Relaxed structures: Cs2TlBiF6

In Cs2TlBiF6, every Tl atom was replaced by Rb, Ag or In. Each began in the structure of Cs2TlBiF6, and the atoms and the lattice relaxed within its symmetry.

Cs2TlBiF6 (Fm-3m), unstable to distortion according to a learned potential, relaxed in LDA (GPAW):
{"group": "Fm-3m", "cell": {"a": 9.521}, "sites": [["Bi", "4a", 0, 0, 0], ["Cs", "8c", 0.25, 0.25, 0.25], ["F", "24e", 0, 0, 0.2334], ["Tl", "4b", 0, 0, 0.5]]}

Cs2RbBiF6 (Fm-3m), unstable to distortion according to a learned potential, relaxed in LDA (GPAW):
{"group": "Fm-3m", "cell": {"a": 9.552}, "sites": [["Bi", "4a", 0, 0, 0], ["Cs", "8c", 0.25, 0.25, 0.25], ["F", "24e", 0, 0, 0.2324], ["Rb", "4b", 0, 0, 0.5]]}

Cs2AgBiF6 (Fm-3m), relaxed in LDA (GPAW):
{"group": "Fm-3m", "cell": {"a": 9.114}, "sites": [["Ag", "4b", 0, 0, 0.5], ["Bi", "4a", 0, 0, 0], ["Cs", "8c", 0.25, 0.25, 0.25], ["F", "24e", 0, 0, 0.2443]]}

Cs2InBiF6 (Fm-3m), unstable to distortion according to a learned potential, relaxed in LDA (GPAW):
{"group": "Fm-3m", "cell": {"a": 9.426}, "sites": [["Bi", "4a", 0, 0, 0], ["Cs", "8c", 0.25, 0.25, 0.25], ["F", "24e", 0, 0, 0.2369], ["In", "4b", 0, 0, 0.5]]}
